Relaxed structures: In6As5Sb

The amount of Zn in In6As5Sb was varied, by putting it in place of one In atom (site 3 of 3) in cells of 48, 24 and 12 atoms. In each cell the atoms and the lattice relaxed.

In6As5Sb (P-4m2), relaxed in SOGGA (VASP):
{"group": "P-4m2", "cell": {"a": 4.348, "c": 18.371}, "sites": [["As", "1c", 0.5, 0.5, 0.5], ["As", "2e", 0, 0, 0.3374], ["As", "2f", 0.5, 0.5, 0.1747], ["In", "2g", 0, 0.5, 0.2562], ["In", "2g", 0, 0.5, 0.5813], ["In", "2g", 0, 0.5, 0.9066], ["Sb", "1a", 0, 0, 0]]}

In6As5Sb (P-4m2), relaxed in WC (Quantum ESPRESSO):
{"group": "P-4m2", "cell": {"a": 4.36, "c": 18.424}, "sites": [["As", "1c", 0.5, 0.5, 0.5], ["As", "2e", 0, 0, 0.3375], ["As", "2f", 0.5, 0.5, 0.1748], ["In", "2g", 0, 0.5, 0.2563], ["In", "2g", 0, 0.5, 0.5812], ["In", "2g", 0, 0.5, 0.9066], ["Sb", "1a", 0, 0, 0]]}

In6As5Sb (P-4m2), relaxed in r2SCAN+D3(BJ) (our DFT code):
{"group": "P-4m2", "cell": {"a": 4.357, "c": 18.423}, "sites": [["As", "1c", 0.5, 0.5, 0.5], ["As", "2e", 0, 0, 0.3375], ["As", "2f", 0.5, 0.5, 0.1749], ["In", "2g", 0, 0.5, 0.2564], ["In", "2g", 0, 0.5, 0.5812], ["In", "2g", 0, 0.5, 0.9066], ["Sb", "1a", 0, 0, 0]]}

In6As5Sb (P-4m2), relaxed in HISS (our DFT code):
{"group": "P-4m2", "cell": {"a": 4.345, "c": 18.367}, "sites": [["As", "1c", 0.5, 0.5, 0.5], ["As", "2e", 0, 0, 0.3374], ["As", "2f", 0.5, 0.5, 0.1746], ["In", "2g", 0, 0.5, 0.2561], ["In", "2g", 0, 0.5, 0.5813], ["In", "2g", 0, 0.5, 0.907], ["Sb", "1a", 0, 0, 0]]}

In6As5Sb (P-4m2), relaxed in HSE06 (our DFT code):
{"group": "P-4m2", "cell": {"a": 4.375, "c": 18.419}, "sites": [["As", "1c", 0.5, 0.5, 0.5], ["As", "2e", 0, 0, 0.3373], ["As", "2f", 0.5, 0.5, 0.1745], ["In", "2g", 0, 0.5, 0.2558], ["In", "2g", 0, 0.5, 0.5814], ["In", "2g", 0, 0.5, 0.9074], ["Sb", "1a", 0, 0, 0]]}

Zn substituting for In (site 3 of 3) in In6As5Sb (P-4m2), 4.17% Zn, relaxed in r2SCAN (our DFT code):
48
Lattice="0 8.7738 0 -8.7469 0 0 4.3735 4.3869 18.3036" pbc="T T T"
Sb -4.374 0 0.002
Sb 0 0 0.002
Sb -4.369 4.387 0.01
Sb -0.004 4.387 0.01
In -6.56 4.387 1.749
In -6.56 8.774 1.747
In -2.187 8.774 1.748
In -2.187 4.387 1.768
As -6.56 2.192 3.226
As -2.187 2.184 3.241
As -6.56 6.582 3.226
As -2.187 6.59 3.241
In -4.38 2.149 4.765
In 0.006 2.149 4.765
In -4.38 6.625 4.765
In 0.006 6.625 4.765
As -4.383 4.387 6.184
As 0.01 4.387 6.184
As -4.479 8.774 6.285
As 0.106 8.774 6.285
In -2.187 8.774 7.622
In -6.56 4.387 7.725
In -2.187 4.387 7.672
Zn -6.56 8.774 7.674
As -6.56 6.686 9.043
As -6.56 10.862 9.043
As -2.187 6.589 9.145
As -2.187 10.958 9.145
In -4.419 6.586 10.578
In 0.045 6.586 10.578
In -4.419 10.962 10.578
In 0.045 10.962 10.578
As -4.382 4.387 12.083
As 0.009 4.387 12.083
As -4.376 8.774 12.097
As 0.002 8.774 12.097
In -2.187 4.387 13.561
In 2.187 4.387 13.579
In -2.187 8.774 13.576
In 2.187 8.774 13.581
As -2.187 6.578 15.082
As 2.187 6.58 15.089
As -2.187 10.97 15.082
As 2.187 10.967 15.089
In -4.373 6.582 16.584
In -0.001 6.582 16.584
In -4.373 10.966 16.584
In -0.001 10.966 16.584

Zn substituting for In (site 3 of 3) in In6As5Sb (P-4m2), 4.17% Zn, relaxed in PBEsol (our DFT code):
48
Lattice="0 8.7551 0 -8.7229 0 0 4.3615 4.3776 18.2122" pbc="T T T"
Sb -4.363 0 0.001
Sb 0.001 0 0.001
Sb -4.357 4.378 0.01
Sb -0.004 4.378 0.01
In -6.542 4.378 1.743
In -6.542 8.755 1.747
In -2.181 8.755 1.745
In -2.181 4.378 1.762
As -6.542 2.189 3.212
As -2.181 2.179 3.226
As -6.542 6.567 3.212
As -2.181 6.576 3.226
In -4.367 2.144 4.745
In 0.005 2.144 4.745
In -4.367 6.611 4.745
In 0.005 6.611 4.745
As -4.372 4.378 6.153
As 0.01 4.378 6.153
As -4.474 8.755 6.26
As 0.112 8.755 6.26
In -2.181 4.378 7.634
Zn -6.542 8.755 7.639
In -2.181 8.755 7.589
In -6.542 4.378 7.688
As -6.542 6.677 8.988
As -6.542 10.833 8.988
As -2.181 6.575 9.099
As -2.181 10.935 9.099
In -4.408 6.571 10.524
In 0.047 6.571 10.524
In -4.408 10.939 10.524
In 0.047 10.939 10.524
As -4.37 4.378 12.02
As 0.009 4.378 12.02
As -4.364 8.755 12.032
As 0.002 8.755 12.032
In -2.181 4.378 13.491
In 2.181 4.378 13.51
In -2.181 8.755 13.506
In 2.181 8.755 13.511
As -2.181 6.564 15.006
As 2.181 6.567 15.013
As -2.181 10.946 15.006
As 2.181 10.944 15.013
In -4.361 6.569 16.496
In -0.001 6.569 16.496
In -4.361 10.942 16.496
In -0.001 10.942 16.496

Zn substituting for In (site 3 of 3) in In6As5Sb (P-4m2), 4.17% Zn, relaxed in SOGGA (VASP):
48
Lattice="0 8.739 0 -8.6877 0 0 4.3439 4.3695 18.1404" pbc="T T T"
Sb -4.339 4.37 0.007
Sb -0.005 4.37 0.007
In -6.516 4.37 1.739
In -6.516 8.739 1.745
In -2.172 8.739 1.743
In -2.172 4.37 1.759
As -6.516 2.185 3.199
As -2.172 2.175 3.214
As -6.516 6.554 3.199
As -2.172 6.564 3.214
In -4.349 2.139 4.73
In 0.006 2.139 4.73
In -4.349 6.6 4.73
In 0.006 6.6 4.73
As -4.355 4.37 6.127
As 0.011 4.37 6.127
As -4.457 8.739 6.238
As 0.113 8.739 6.238
In -2.172 4.37 7.603
Zn -6.516 8.739 7.613
In -2.172 8.739 7.561
In -6.516 4.37 7.66
As -6.516 6.665 8.95
As -6.516 10.813 8.95
As -2.172 6.562 9.062
As -2.172 10.916 9.062
In -4.391 6.559 10.483
In 0.047 6.559 10.483
In -4.391 10.919 10.483
In 0.047 10.919 10.483
As -4.353 4.37 11.97
As 0.009 4.37 11.97
As -4.346 8.739 11.982
As 0.002 8.739 11.982
In -2.172 4.37 13.439
In 2.172 4.37 13.459
In -2.172 8.739 13.454
In 2.172 8.739 13.458
As -2.172 6.552 14.943
As 2.172 6.555 14.95
As -2.172 10.926 14.943
As 2.172 10.923 14.95
In -4.343 6.557 16.432
In -0.001 6.557 16.432
In -4.343 10.921 16.432
In -0.001 10.921 16.432
Sb -4.342 4.37 18.138
Sb -0.001 4.37 18.138

Zn substituting for In (site 3 of 3) in In6As5Sb (P-4m2), 4.17% Zn, relaxed in r2SCAN+D3(BJ) (our DFT code):
48
Lattice="0 8.7285 0 -8.7075 0 0 4.3538 4.3642 18.2079" pbc="T T T"
Sb -4.354 0 0.003
Sb 0.001 0 0.003
Sb -4.349 4.364 0.012
Sb -0.005 4.364 0.012
In -6.531 4.364 1.74
In -6.531 8.728 1.74
In -2.177 8.728 1.741
In -2.177 4.364 1.76
As -6.531 2.181 3.212
As -2.177 2.173 3.228
As -6.531 6.547 3.212
As -2.177 6.556 3.228
In -4.36 2.137 4.741
In 0.006 2.137 4.741
In -4.36 6.591 4.741
In 0.006 6.591 4.741
As -4.364 4.364 6.152
As 0.01 4.364 6.152
As -4.461 8.728 6.256
As 0.108 8.728 6.256
In -2.177 4.364 7.631
Zn -6.531 8.728 7.634
In -2.177 8.728 7.582
In -6.531 4.364 7.684
As -6.531 6.653 8.993
As -6.531 10.804 8.993
As -2.177 6.556 9.097
As -2.177 10.901 9.097
In -4.399 6.552 10.521
In 0.046 6.552 10.521
In -4.399 10.905 10.521
In 0.046 10.905 10.521
As -4.363 4.364 12.018
As 0.009 4.364 12.018
As -4.356 8.728 12.032
As 0.002 8.728 12.032
In -2.177 4.364 13.488
In 2.177 4.364 13.507
In -2.177 8.728 13.503
In 2.177 8.728 13.508
As -2.177 6.544 15.002
As 2.177 6.546 15.009
As -2.177 10.913 15.002
As 2.177 10.911 15.009
In -4.353 6.548 16.495
In -0.001 6.548 16.495
In -4.353 10.909 16.495
In -0.001 10.909 16.495

Zn substituting for In (site 3 of 3) in In6As5Sb (P-4m2), 4.17% Zn, relaxed in HSE06 (our DFT code):
48
Lattice="0 8.7019 0 -8.6874 0 0 4.3437 4.3509 18.5782" pbc="T T T"
Sb -4.344 0 0.003
Sb 0.001 0 0.003
Sb -4.34 4.351 0.009
Sb -0.004 4.351 0.009
In -6.516 4.351 1.768
In -2.172 4.351 1.783
In -6.516 8.702 1.771
In -2.172 8.702 1.77
As -6.516 2.176 3.267
As -2.172 2.169 3.278
As -6.516 6.526 3.267
As -2.172 6.533 3.278
In -4.348 2.134 4.828
In 0.004 2.134 4.828
In -4.348 6.568 4.828
In 0.004 6.568 4.828
As -4.355 4.351 6.276
As 0.011 4.351 6.276
As -4.441 8.702 6.362
As 0.098 8.702 6.362
In -2.172 8.702 7.734
In -6.516 4.351 7.84
In -2.172 4.351 7.785
Zn -6.516 8.702 7.788
As -6.516 6.624 9.195
As -6.516 10.78 9.195
As -2.172 6.537 9.282
As -2.172 10.867 9.282
In -4.386 6.53 10.742
In 0.042 6.53 10.742
In -4.386 10.873 10.742
In 0.042 10.873 10.742
As -4.35 4.351 12.275
As 0.006 4.351 12.275
As -4.345 8.702 12.284
As 0.001 8.702 12.284
In -2.172 4.351 13.772
In 2.172 4.351 13.785
In -2.172 8.702 13.783
In 2.172 8.702 13.786
As -2.172 6.524 15.318
As 2.172 6.526 15.323
As -2.172 10.879 15.318
As 2.172 10.878 15.323
In -4.343 6.528 16.833
In -0.001 6.528 16.833
In -4.343 10.876 16.833
In -0.001 10.876 16.833

Zn substituting for In (site 3 of 3) in In6As5Sb (P-4m2), 4.17% Zn, relaxed in LDA (CP2K):
48
Lattice="0 8.6988 0 -8.66 0 0 4.33 4.3494 18.0762" pbc="T T T"
Sb -8.659 0 -0.001
Sb -4.331 0 -0.001
Sb -4.325 4.349 0.009
Sb -0.005 4.349 0.009
In -6.495 4.349 1.722
In -2.165 4.349 1.743
In -6.495 8.699 1.728
In -2.165 8.699 1.726
As -6.495 2.175 3.183
As -2.165 2.165 3.198
As -6.495 6.524 3.183
As -2.165 6.534 3.198
In -4.336 2.129 4.706
In 0.006 2.129 4.706
In -4.336 6.569 4.706
In 0.006 6.569 4.706
As -4.341 4.349 6.104
As 0.011 4.349 6.104
As -4.445 8.699 6.213
As 0.115 8.699 6.213
In -2.165 8.699 7.532
In -6.495 4.349 7.629
In -2.165 4.349 7.576
Zn -6.495 8.699 7.586
As -6.495 6.636 8.919
As -6.495 10.762 8.919
As -2.165 6.533 9.03
As -2.165 10.865 9.03
In -4.376 6.529 10.448
In 0.046 6.529 10.448
In -4.376 10.869 10.448
In 0.046 10.869 10.448
As -4.339 4.349 11.931
As 0.009 4.349 11.931
As -4.332 8.699 11.943
As 0.002 8.699 11.943
In -2.165 4.349 13.395
In 2.165 4.349 13.414
In -2.165 8.699 13.41
In 2.165 8.699 13.415
As -2.165 6.522 14.897
As 2.165 6.524 14.903
As -2.165 10.876 14.897
As 2.165 10.873 14.903
In -4.329 6.527 16.381
In -0.001 6.527 16.381
In -4.329 10.871 16.381
In -0.001 10.871 16.381

Zn substituting for In (site 3 of 3) in In6As5Sb (P-4m2), 8.33% Zn, spin-polarized, relaxed in r2SCAN (our DFT code):
24
Lattice="-4.3256 4.3502 0 -4.3256 -4.3502 0 4.3256 0 18.4688" pbc="T T T"
Sb -8.642 0 0.008
Sb -4.335 0 0.008
In -6.488 0 1.824
In -2.163 0 1.795
As -2.163 -2.164 3.301
As -2.163 2.164 3.301
In -4.326 -2.175 4.876
In -4.326 2.175 4.876
As -4.426 0 6.353
As 0.101 0 6.353
Zn -6.488 0 7.746
In -2.163 0 7.749
As -2.163 -2.276 9.115
As -2.163 2.276 9.115
In 0 -2.175 10.616
In 0 2.175 10.616
As -4.316 0 12.161
As -0.01 0 12.161
In -2.163 0 13.676
In 2.163 0 13.654
As -2.163 -2.181 15.205
As -2.163 2.181 15.205
In 0 -2.175 16.722
In 0 2.175 16.722

Zn substituting for In (site 3 of 3) in In6As5Sb (P-4m2), 8.33% Zn, spin-polarized, relaxed in PBEsol (our DFT code):
24
Lattice="-4.314 4.3351 0 -4.314 -4.3351 0 4.314 0 18.3463" pbc="T T T"
Sb -8.617 0 0.013
Sb -4.325 0 0.013
In -6.471 0 1.811
In -2.157 0 1.776
As -2.157 -2.155 3.282
As -2.157 2.155 3.282
In -4.314 -2.168 4.842
In -4.314 2.168 4.842
As -4.421 0 6.318
As 0.107 0 6.318
Zn -6.471 0 7.692
In -2.157 0 7.695
As -2.157 -2.274 9.046
As -2.157 2.274 9.046
In 0 -2.168 10.543
In 0 2.168 10.543
As -4.303 0 12.076
As -0.011 0 12.076
In -2.157 0 13.59
In 2.157 0 13.563
As -2.157 -2.175 15.106
As -2.157 2.175 15.106
In 0 -2.168 16.616
In 0 2.168 16.616

Zn substituting for In (site 3 of 3) in In6As5Sb (P-4m2), 8.33% Zn, spin-polarized, relaxed in SOGGA (VASP):
24
Lattice="-4.291 4.319 0 -4.291 -4.319 0 4.291 0 18.3207" pbc="T T T"
Sb -8.568 0 0.009
Sb -4.305 0 0.009
In -6.436 0 1.816
In -2.145 0 1.774
As -2.145 -2.145 3.276
As -2.145 2.145 3.276
In -4.291 -2.16 4.838
In -4.291 2.16 4.838
As -4.398 0 6.308
As 0.107 0 6.308
Zn -6.436 0 7.684
In -2.145 0 7.687
As -2.145 -2.266 9.033
As -2.145 2.266 9.033
In 0 -2.16 10.53
In 0 2.16 10.53
As -4.28 0 12.059
As -0.011 0 12.059
In 2.145 0 13.543
In -2.145 0 13.572
As -2.145 -2.168 15.082
As -2.145 2.168 15.082
In 0 -2.16 16.591
In 0 2.16 16.591

Zn substituting for In (site 3 of 3) in In6As5Sb (P-4m2), 8.33% Zn, spin-polarized, relaxed in r2SCAN+D3(BJ) (our DFT code):
24
Lattice="-4.3028 4.3284 0 -4.3028 -4.3284 0 4.3028 0 18.3803" pbc="T T T"
Sb -8.595 0 0.009
Sb -4.313 0 0.009
In -6.454 0 1.818
In -2.151 0 1.785
As -2.151 -2.152 3.287
As -2.151 2.152 3.287
In -4.303 -2.164 4.854
In -4.303 2.164 4.854
As -4.405 0 6.325
As 0.102 0 6.325
Zn -6.454 0 7.71
In -2.151 0 7.712
As -2.151 -2.266 9.069
As -2.151 2.266 9.069
In 0 -2.164 10.565
In 0 2.164 10.565
As -4.292 0 12.1
As -0.01 0 12.1
In -2.151 0 13.611
In 2.151 0 13.586
As -2.151 -2.171 15.13
As -2.151 2.171 15.13
In 0 -2.164 16.642
In 0 2.164 16.642

Zn substituting for In (site 3 of 3) in In6As5Sb (P-4m2), 8.33% Zn, spin-polarized, relaxed in LDA (CP2K):
24
Lattice="-4.3022 4.3065 0 -4.3022 -4.3065 0 4.3022 0 18.1116" pbc="T T T"
Sb -8.592 0 0.024
Sb -4.314 0 0.024
In -2.151 0 1.734
In -6.453 0 1.773
As -2.151 -2.139 3.24
As -2.151 2.139 3.24
In -4.302 -2.153 4.769
In -4.302 2.153 4.769
As -4.412 0 6.239
As 0.11 0 6.239
Zn -6.453 0 7.588
In -2.151 0 7.583
As -2.151 -2.26 8.924
As -2.151 2.26 8.924
In 0 -2.153 10.404
In 0 2.153 10.404
As -4.291 0 11.924
As -0.011 0 11.924
In -2.151 0 13.423
In 2.151 0 13.396
As -2.151 -2.161 14.924
As -2.151 2.161 14.924
In 0 -2.153 16.417
In 0 2.153 16.417

Zn substituting for In (site 3 of 3) in In6As5Sb (P-4m2), 16.7% Zn, relaxed in r2SCAN (our DFT code):
12
Lattice="4.2934 0 0 0 4.3091 0 0 0 18.4175" pbc="T T T"
Sb 0 0 0.037
In 2.147 0 1.848
As 2.147 2.155 3.357
In 0 2.155 4.954
As 0 0 6.454
Zn 2.147 0 7.726
As 2.147 2.155 8.97
In 0 2.155 10.49
As 0 0 12.062
In 2.147 0 13.582
As 2.147 2.155 15.144
In 0 2.155 16.674

Zn substituting for In (site 3 of 3) in In6As5Sb (P-4m2), 16.7% Zn, relaxed in PBEsol (our DFT code):
12
Lattice="4.2721 0 0 0 4.29 0 0 0 18.3308" pbc="T T T"
Sb 0 0 0.04
In 2.136 0 1.843
As 2.136 2.145 3.349
In 0 2.145 4.938
As 0 0 6.438
Zn 2.136 0 7.69
As 2.136 2.145 8.911
In 0 2.145 10.433
As 0 0 11.995
In 2.136 0 13.514
As 2.136 2.145 15.071
In 0 2.145 16.597

Zn substituting for In (site 3 of 3) in In6As5Sb (P-4m2), 16.7% Zn, relaxed in SOGGA (VASP):
12
Lattice="4.2572 0 0 0 4.276 0 0 0 18.2726" pbc="T T T"
Sb 0 0 0.04
In 2.129 0 1.84
As 2.129 2.138 3.342
In 0 2.138 4.925
As 0 0 6.422
Zn 2.129 0 7.665
As 2.129 2.138 8.879
In 0 2.138 10.397
As 0 0 11.954
In 2.129 0 13.47
As 2.129 2.138 15.021
In 0 2.138 16.544

Zn substituting for In (site 3 of 3) in In6As5Sb (P-4m2), 16.7% Zn, relaxed in WC (Quantum ESPRESSO):
12
Lattice="4.2697 0 0 0 4.2877 0 0 0 18.3242" pbc="T T T"
Sb 0 0 0.04
In 2.135 0 1.846
As 2.135 2.144 3.351
In 0 2.144 4.939
As 0 0 6.44
Zn 2.135 0 7.687
As 2.135 2.144 8.905
In 0 2.144 10.427
As 0 0 11.988
In 2.135 0 13.507
As 2.135 2.144 15.063
In 0 2.144 16.589

Zn substituting for In (site 3 of 3) in In6As5Sb (P-4m2), 16.7% Zn, relaxed in r2SCAN+D3(BJ) (our DFT code):
12
Lattice="4.2739 0 0 0 4.2853 0 0 0 18.3176" pbc="T T T"
Sb 0 0 0.04
In 2.137 0 1.84
As 2.137 2.143 3.344
In 0 2.143 4.93
As 0 0 6.425
Zn 2.137 0 7.681
As 2.137 2.143 8.918
In 0 2.143 10.429
As 0 0 11.992
In 2.137 0 13.505
As 2.137 2.143 15.06
In 0 2.143 16.582

Zn substituting for In (site 3 of 3) in In6As5Sb (P-4m2), 16.7% Zn, relaxed in LDA (CP2K):
12
Lattice="4.2436 0 0 0 4.2609 0 0 0 18.1945" pbc="T T T"
Sb 0 0 0.04
In 2.122 0 1.82
As 2.122 2.13 3.32
In 0 2.13 4.894
As 0 0 6.39
Zn 2.122 0 7.632
As 2.122 2.13 8.842
In 0 2.13 10.359
As 0 0 11.908
In 2.122 0 13.419
As 2.122 2.13 14.963
In 0 2.13 16.482
